Relaxed structures: TiMn4Sn

One point defect at a time was put into TiMn4Sn: Ti vacancy; Sn-on-Ti antisite; Ti-on-Mn antisite. The perfect cell has 24 atoms. Its lattice was held, and the atoms relaxed.

TiMn4Sn (F-43m), spin-polarized, relaxed in PBEsol (VASP):
{"group": "F-43m", "cell": {"a": 6.734}, "sites": [["Mn", "16e", 0.1246, 0.1246, 0.6246], ["Sn", "4c", 0.25, 0.25, 0.25], ["Ti", "4a", 0, 0, 0]]}

A neutral Ti vacancy in TiMn4Sn (F-43m), 24-atom cell, spin-polarized, relaxed in PBEsol (VASP):
{"group": "P-43m", "cell": {"a": 6.734}, "sites": [["Mn", "4e", 0.3774, 0.3774, 0.6226], ["Mn", "12i", 0.1283, 0.1283, 0.6212], ["Sn", "4e", 0.2373, 0.2373, 0.2373], ["Ti", "3c", 0, 0.5, 0.5]]}

A neutral Sn-on-Ti antisite in TiMn4Sn (F-43m), 24-atom cell, spin-polarized, relaxed in PBEsol (VASP):
{"group": "P-43m", "cell": {"a": 6.734}, "sites": [["Mn", "4e", 0.3759, 0.3759, 0.6241], ["Mn", "12i", 0.125, 0.125, 0.6235], ["Sn", "1a", 0, 0, 0], ["Sn", "4e", 0.2567, 0.2567, 0.2567], ["Ti", "3c", 0, 0.5, 0.5]]}

A neutral Ti-on-Mn antisite in TiMn4Sn (F-43m), 24-atom cell, spin-polarized, relaxed in PBEsol (VASP):
{"group": "R3m", "cell": {"a": 9.523, "c": 11.663}, "sites": [["Mn", "9b", 0.0829, 0.1658, 0.5458], ["Mn", "9b", 0.167, 0.3341, 0.7087], ["Mn", "9b", 0.1699, 0.0849, 0.2049], ["Mn", "18c", 0.0831, 0.4164, 0.5413], ["Sn", "3a", 0, 0, 0.7537], ["Sn", "9b", 0.0022, 0.5011, 0.7496], ["Ti", "3a", 0, 0, 0.3736], ["Ti", "3a", 0, 0, 0.9988], ["Ti", "9b", 0.1695, 0.3391, 0.3331]]}
